Tetragonal Nd2Mn3FeGe4 from first principles

The starting structure is Materials Project mp-1220665.

VASP relaxed the atoms and the lattice in PBE, with PBE PAW potentials (Mn_pv, Fe_pv, Ge_d, Nd_3), a 520 eV cutoff, Gaussian smearing of 0.1 eV and 7×7×1 k-points along the computed cell's own vectors. The spins are collinear and spin–orbit coupling is left out, so no moment has an orbital part. An atom's moment is the part within a sphere round it, so the atoms' moments needn't add up to the cell's. In a test, such moments on V to Ni lay typically 0.2 to 0.4 μB from measured ordered moments. In a test, a search of spin orders like the one below ended with antiparallel spins for three in four known antiferromagnets, and with parallel ones for seven in eight ferromagnets.

Computing times, on virtual CPUs of a shared Intel Xeon server
Method | k-points | Work | Runs | Total CPU time
PBE (VASP) | 7×7×1 | 1 cell of 20 atoms, relaxed | 7 | 5.5 h
A total includes any relaxation, mostly from another method's geometry, and further runs for band edges, spin states, other properties or references, whose cells and meshes can differ.

The 4f electrons of Nd are frozen in the core, as in Nd³⁺, so no computed moment includes theirs. By Hund's rules the free ion has 3.27 μB, from spin and orbit together, and a crystal's field can lower that. The PBE formation energy is against the pure elements, each relaxed by the same method, and has no fitted corrections. In a test on known compounds, such values lay typically 0.05 eV per atom from measured enthalpies, and over 0.18 in one case of ten. It doesn't show whether the crystal is stable against other compounds.

The crystal is tetragonal (P-4m2). Its 20-atom cell in extended XYZ format, in Å:
20
Lattice="3.9978 0 0 0 3.9978 0 0 0 21.8893" pbc="T T T"
Mn 0 0 5.472
Mn 0 0 0
Mn 1.999 1.999 5.472
Mn 0 0 16.417
Mn 0 0 10.945
Mn 1.999 1.999 16.417
Fe 1.999 1.999 0
Fe 1.999 1.999 10.945
Ge 0 1.999 9.571
Ge 1.999 0 4.075
Ge 1.999 0 1.373
Ge 0 1.999 6.87
Ge 0 1.999 20.516
Ge 1.999 0 15.019
Ge 1.999 0 12.318
Ge 0 1.999 17.815
Nd 1.999 0 8.225
Nd 0 1.999 2.72
Nd 1.999 0 19.17
Nd 0 1.999 13.664

Spin moments in μB, without the 4f electrons of Nd, in the same order of atoms:
PBE: 2.17 2.44 2.24 −2.17 −2.44 −2.24 1.23 −1.23 0.08 −0.09 −0.09 −0.09 −0.08 0.09 0.09 0.09 −0.02 −0.07 0.02 0.07

Net spin moment of the 20-atom cell, without the 4f electrons of Nd: PBE gives 0.00 μB
Formation energy: PBE gives −0.460 eV/atom
Volume: PBE gives 17.49 Å³ per atom

In PBE the state given has antiparallel spins that cancel, and no gap or one of under 0.1 eV. Its spins started with sizes of 4 μB on Mn and 3 μB on Fe. The cell was doubled to hold this order. The crystal was first relaxed from a start with parallel spins, and two other patterns of signs were then tried at that geometry. The lower lay 7 meV per atom of Fe or Mn below the first state, so it was relaxed in its turn and is the one given. The first had parallel spins, with a net moment of 13.71 μB for this cell. So small a difference leaves the true order open. The relaxation kept the symmetry of the atoms and their starting spins. Any distortions of under 0.02 Å were then averaged out.